Relaxed structures: SnSi3C4

In SnSi3C4, one Sn atom in 8 was replaced by Al, Ga or Bi. All runs used one cell of 64 atoms, in which the atoms and the lattice relaxed.

SnSi3C4 (P-43m), relaxed in r2SCAN:
{"group": "P-43m", "cell": {"a": 4.526}, "sites": [["C", "4e", 0.2315, 0.2315, 0.7685], ["Si", "3d", 0, 0, 0.5], ["Sn", "1b", 0.5, 0.5, 0.5]]}

SnSi3C4 (P-43m), relaxed in r2SCAN+D3(BJ):
{"group": "P-43m", "cell": {"a": 4.511}, "sites": [["C", "4e", 0.2686, 0.2686, 0.2686], ["Si", "3c", 0, 0.5, 0.5], ["Sn", "1a", 0, 0, 0]]}

Al substituting for Sn in SnSi3C4 (P-43m), 1 in 8, spin-polarized, relaxed in r2SCAN:
{"group": "P-43m", "cell": {"a": 9.025}, "sites": [["Al", "1a", 0, 0, 0], ["C", "4e", 0.1274, 0.1274, 0.8726], ["C", "4e", 0.3657, 0.3657, 0.3657], ["C", "12i", 0.1337, 0.3648, 0.6352], ["C", "12i", 0.1342, 0.1342, 0.3657], ["Si", "12i", 0, 0.2467, 0.7533], ["Si", "12i", 0.2494, 0.2494, 0.5004], ["Sn", "1b", 0.5, 0.5, 0.5], ["Sn", "3c", 0, 0.5, 0.5], ["Sn", "3d", 0, 0, 0.5]]}

Al substituting for Sn in SnSi3C4 (P-43m), 1 in 8, spin-polarized, relaxed in LDA:
{"group": "P-43m", "cell": {"a": 8.957}, "sites": [["Al", "1a", 0, 0, 0], ["C", "4e", 0.1275, 0.1275, 0.8725], ["C", "4e", 0.3656, 0.3656, 0.3656], ["C", "12i", 0.1337, 0.3647, 0.6353], ["C", "12i", 0.1343, 0.1343, 0.3656], ["Si", "12i", 0.0001, 0.2466, 0.7534], ["Si", "12i", 0.2494, 0.2494, 0.5005], ["Sn", "1b", 0.5, 0.5, 0.5], ["Sn", "3c", 0, 0.5, 0.5], ["Sn", "3d", 0, 0, 0.5]]}

Al substituting for Sn in SnSi3C4 (P-43m), 1 in 8, spin-polarized, relaxed in r2SCAN+D3(BJ) (doubtful):
{"group": "P-43m", "cell": {"a": 8.995}, "sites": [["Al", "1a", 0, 0, 0], ["C", "4e", 0.1273, 0.1273, 0.8727], ["C", "4e", 0.3656, 0.3656, 0.3656], ["C", "12i", 0.1337, 0.3647, 0.6353], ["C", "12i", 0.1343, 0.1343, 0.3656], ["Si", "12i", 0.0002, 0.2465, 0.7535], ["Si", "12i", 0.2494, 0.2494, 0.5003], ["Sn", "1b", 0.5, 0.5, 0.5], ["Sn", "3c", 0, 0.5, 0.5], ["Sn", "3d", 0, 0, 0.5]]}

Ga substituting for Sn in SnSi3C4 (P-43m), 1 in 8, spin-polarized, relaxed in r2SCAN:
{"group": "P-43m", "cell": {"a": 9.027}, "sites": [["C", "4e", 0.1287, 0.1287, 0.8713], ["C", "4e", 0.3657, 0.3657, 0.3657], ["C", "12i", 0.1338, 0.3649, 0.6351], ["C", "12i", 0.1343, 0.1343, 0.3657], ["Ga", "1a", 0, 0, 0], ["Si", "12i", 0.0003, 0.2471, 0.2471], ["Si", "12i", 0.2495, 0.2495, 0.5004], ["Sn", "1b", 0.5, 0.5, 0.5], ["Sn", "3c", 0, 0.5, 0.5], ["Sn", "3d", 0, 0, 0.5]]}

Ga substituting for Sn in SnSi3C4 (P-43m), 1 in 8, spin-polarized, relaxed in LDA (doubtful):
{"group": "P-43m", "cell": {"a": 8.959}, "sites": [["C", "4e", 0.1285, 0.1285, 0.8715], ["C", "4e", 0.3656, 0.3656, 0.3656], ["C", "12i", 0.1338, 0.3648, 0.6352], ["C", "12i", 0.1343, 0.1343, 0.3657], ["Ga", "1a", 0, 0, 0], ["Si", "12i", 0.0002, 0.2471, 0.2471], ["Si", "12i", 0.2495, 0.2495, 0.5006], ["Sn", "1b", 0.5, 0.5, 0.5], ["Sn", "3c", 0, 0.5, 0.5], ["Sn", "3d", 0, 0, 0.5]]}

Ga substituting for Sn in SnSi3C4 (P-43m), 1 in 8, spin-polarized, relaxed in r2SCAN+D3(BJ):
{"group": "P-43m", "cell": {"a": 8.998}, "sites": [["C", "4e", 0.1287, 0.1287, 0.8713], ["C", "4e", 0.3656, 0.3656, 0.3656], ["C", "12i", 0.1339, 0.3648, 0.6352], ["C", "12i", 0.1343, 0.1343, 0.3657], ["Ga", "1a", 0, 0, 0], ["Si", "12i", 0.0002, 0.2471, 0.2471], ["Si", "12i", 0.2495, 0.2495, 0.5004], ["Sn", "1b", 0.5, 0.5, 0.5], ["Sn", "3c", 0, 0.5, 0.5], ["Sn", "3d", 0, 0, 0.5]]}

Bi substituting for Sn in SnSi3C4 (P-43m), 1 in 8, relaxed in r2SCAN:
{"group": "P-43m", "cell": {"a": 9.066}, "sites": [["Bi", "1a", 0, 0, 0], ["C", "4e", 0.1374, 0.1374, 0.8626], ["C", "4e", 0.3659, 0.3659, 0.3659], ["C", "12i", 0.1341, 0.1341, 0.3661], ["C", "12i", 0.1343, 0.366, 0.634], ["Si", "12i", 0.0014, 0.2521, 0.2521], ["Si", "12i", 0.2502, 0.2502, 0.5], ["Sn", "1b", 0.5, 0.5, 0.5], ["Sn", "3c", 0, 0.5, 0.5], ["Sn", "3d", 0, 0, 0.5]]}

Bi substituting for Sn in SnSi3C4 (P-43m), 1 in 8, relaxed in LDA:
{"group": "P-43m", "cell": {"a": 8.998}, "sites": [["Bi", "1a", 0, 0, 0], ["C", "4e", 0.1374, 0.1374, 0.8626], ["C", "4e", 0.3659, 0.3659, 0.3659], ["C", "12i", 0.1341, 0.1341, 0.366], ["C", "12i", 0.1343, 0.3661, 0.6339], ["Si", "12i", 0.0013, 0.2521, 0.2521], ["Si", "12i", 0.2502, 0.2502, 0.5], ["Sn", "1b", 0.5, 0.5, 0.5], ["Sn", "3c", 0, 0.5, 0.5], ["Sn", "3d", 0, 0, 0.5]]}

Bi substituting for Sn in SnSi3C4 (P-43m), 1 in 8, relaxed in r2SCAN+D3(BJ):
{"group": "P-43m", "cell": {"a": 9.036}, "sites": [["Bi", "1a", 0, 0, 0], ["C", "4e", 0.1374, 0.1374, 0.8626], ["C", "4e", 0.3659, 0.3659, 0.3659], ["C", "12i", 0.1341, 0.1341, 0.366], ["C", "12i", 0.1343, 0.366, 0.634], ["Si", "12i", 0.0013, 0.2522, 0.2522], ["Si", "12i", 0.2503, 0.2503, 0.5], ["Sn", "1b", 0.5, 0.5, 0.5], ["Sn", "3c", 0, 0.5, 0.5], ["Sn", "3d", 0, 0, 0.5]]}
